Crystal record: CsKMg2BiSb (Aem2)

CsKMg2BiSb was built from RbKMg2Bi2 (P4mm) by replacing 50% of the Bi by Sb in an ordered pattern, then rearranging the Sb and Bi atoms into a pattern of space group Aem2, then replacing Rb by Cs.

We optimised the atoms and lattice with plane-wave HSE06 in VASP, keeping the symmetry. We then ran G0W0@r2SCAN (VASP) on the result.

Computing times, on virtual CPUs of a shared Intel Xeon server
Method | k-points | One run
HSE06 (VASP) | 2×2×2 | 17 min on 16 CPUs
r2SCAN (VASP) | 2×3×3 | 5.2 min on 8 CPUs
M05-2X (VASP) | 1×2×2 | 6.7 min on 12 CPUs
G0W0@r2SCAN (VASP) | 1×2×2 | 27 min on 16 CPUs
evGW0@PBEsol (VASP) | 1×1×1 | 8.6 min on 16 CPUs
One run is the wall time to compute the 24-atom cell from scratch, at fixed geometry with those k-points, plus any analysis of its bands, orbitals and charges, which differs between methods. Semilocal runs correct the energies, forces and stresses of HSE06 (VASP) for a coarse k-mesh, and a single run's time leaves them out.

The G0W0@r2SCAN gap is rough, as its basis and k-mesh aren't fully converged. Spin-orbit coupling is left out of the properties listed below, though the crystal holds Bi and Sb. The HSE06 k-mesh is coarse, which can put its gap about 0.1 eV off.

Property | HSE06 | G0W0@r2SCAN
Band gap (eV) | 1.25 | 1.35
Formation energy (eV/atom) | −0.622 | n/a
Volume per atom (Å³) | 36.05 | n/a

In HSE06 the gap is indirect; the valence edge is mainly Bi p and Sb p; the conduction edge is mainly Sb s and Bi s. The self-consistent evGW0@PBEsol in the program VASP gives a band gap of 1.01 eV. M05-2X typically makes a semiconductor's gap 2.1 eV too wide. The hybrid M05-2X in the program VASP disagrees on the band gap, giving 2.95 eV. optPBE-vdW typically makes a semiconductor's gap 1.0 eV too narrow. OptPBE-vdW in the program VASP disagrees on the band gap, giving 0.71 eV.

At 0 K, the machine-learned potential PET-MAD-S 1.6 finds no imaginary vibration at the zone centre.

The crystal is orthorhombic, Aem2 (No. 39), with a = 9.830 Å, b = 9.829 Å, c = 17.910 Å. Its sites are Mg 4c (0.498, 1/4, 0.0727), 4c (0.001, 1/4, 0.0724), 8d (0.249, 0.002, 0.0726); K 4a (0, 0, 0.4139), 4b (1/2, 0, 0.4124); Cs 4c (0.245, 1/4, 0.7544), 4c (0.245, 1/4, 0.2526); Sb 4c (0.250, 1/4, 0.9803), 4a (0, 0, 0.1609); Bi 4c (0.250, 1/4, 0.4762), 4b (1/2, 0, 0.1664).